Crystal record: LaSc2BiO6 (Pmm2)

The starting structure is that of BiFeO3 (P4mm), with Fe replaced by Sc and half of the Bi replaced by La in one ordered arrangement.

We optimised the atoms and lattice with plane-wave PBEsol in VASP, keeping the symmetry. We then ran r2SCAN (VASP) on the result. For comparison we relaxed it with the machine-learned potential MACE-MPA-0.

Computing times, on virtual CPUs of a shared server
Method | k-points | One run
PBEsol (VASP) | 8×4×6 | 3.7 min on 2 CPUs
r2SCAN (VASP) | 8×4×6 | 3.6 min on 6 CPUs
MACE-MPA-0 | n/a | under 1 s on 1 CPU
One run is the wall time to compute the 10-atom cell from scratch, at fixed geometry with those k-points, plus any analysis of its bands, orbitals and charges, which differs between methods.

Spin-orbit coupling is left out of the properties listed below, though the crystal holds Bi.

The crystal is orthorhombic (Pmm2). Its primitive cell in JSON:
{"lattice_angstrom": [[3.7997, 0.0, 0.0], [0.0, 7.7473, 0.0], [0.0, 0.0, 4.9802]], "species": ["O", "O", "O", "O", "O", "O", "Sc", "Sc", "La", "Bi"], "fractional": [[0.0, 0.7067, 0.1381], [0.0, 0.0, 0.6825], [0.5, 0.7618, 0.6753], [0.0, 0.2933, 0.1381], [0.0, 0.5, 0.6594], [0.5, 0.2382, 0.6753], [0.0, 0.7423, 0.5242], [0.0, 0.2577, 0.5242], [0.5, 0.5, 0.9785], [0.5, 0.0, 0.9205]]}

La has 8 O at 2.48 to 2.61 Å; Sc has 5 O at 1.94 to 2.15 Å; Bi has 4 O at 2.21 to 2.24 Å.

Property | Method and value
Band gap (eV) | PBEsol gives 3.03, r2SCAN gives 3.46
Formation energy (eV/atom) | PBEsol gives −2.975, MACE-MPA-0 gives −3.039
Volume per atom (Å³) | PBEsol gives 14.66, MACE-MPA-0 gives 15.68

In PBEsol the gap is direct; the valence edge is mainly O p; the conduction edge is mainly Bi p and O p.

At 0 K, MACE-MPA-0 finds almost no stiffness against one strain.